In3Ga3P2Sb3As (P1)

In3Ga3P2Sb3As was modelled from In3Ga3P2Sb4 (C222; itself made from InGaSb2 by substitution) by replacing 25% of the Sb by As in an ordered pattern.

How was it computed?
We optimised the atoms and lattice with plane-wave r2SCAN in VASP. We then ran G0W0@r2SCAN (VASP) on the result.

Computing times, on virtual CPUs of a shared Intel Xeon server
Method | k-points | One run
r2SCAN (VASP) | 5×5×5 | 3.7 min on 16 CPUs
HSE06 (VASP) | 3×3×3 | 26 min on 16 CPUs
G0W0@r2SCAN (VASP) | 3×3×3 | 2 h on 16 CPUs
evGW0@r2SCAN (VASP) | 2×2×2 | 33 min on 16 CPUs
One run is the wall time to compute the 12-atom cell from scratch, at fixed geometry with those k-points, plus any analysis of its bands, orbitals and charges, which differs between methods.

The G0W0@r2SCAN gap is rough, as its basis and k-mesh aren't fully converged. Spin-orbit coupling is left out of the properties listed below, though the crystal holds Sb. The formation energy's elemental references include orthorhombic P.

Where are the atoms?
The crystal is triclinic (P1). Its primitive cell in fractional coordinates:
a, b, c = 9.526, 9.542, 6.081 Å; α, β, γ = 89.95°, 90.03°, 143.12°
P 0.9973 0.499 0.2308
P 0.4949 0.0017 0.7709
Ga 0.6668 0.3173 0.0073
Ga 0.0171 0.0085 0.0125
Ga 0.3222 0.6798 0.9954
In 0.493 0.4848 0.4848
In 0.8215 0.1765 0.5077
In 0.1787 0.8321 0.4895
As 0.3416 0.1611 0.2306
Sb 0.8362 0.6608 0.769
Sb 0.6633 0.8391 0.2324
Sb 0.1675 0.3393 0.7692

What does the calculation predict?
Band gap (eV): r2SCAN gives 0.15, G0W0@r2SCAN gives 0.51
Formation energy (eV/atom): r2SCAN gives −0.267
Volume per atom (Å³): r2SCAN gives 27.64

The r2SCAN gap is so narrow that the bands may be crossed or inverted. The self-consistent evGW0@r2SCAN in the program VASP gives a band gap of 0.51 eV. PBEsol in the program VASP disagrees on the formation energy, giving −0.131 eV/atom. The machine-learned potential MACE-MPA-0+D3(BJ) disagrees on the formation energy, giving −0.137 eV/atom.

What is known of its stability?
At 0 K, the machine-learned potential MACE-MPA-0+D3(BJ) finds no imaginary vibration in a supercell of 24 atoms. Its r2SCAN energy of mixing from In3Ga3P2Sb4 and In3Ga3P2As4 in the C222 structure is +8 meV/atom.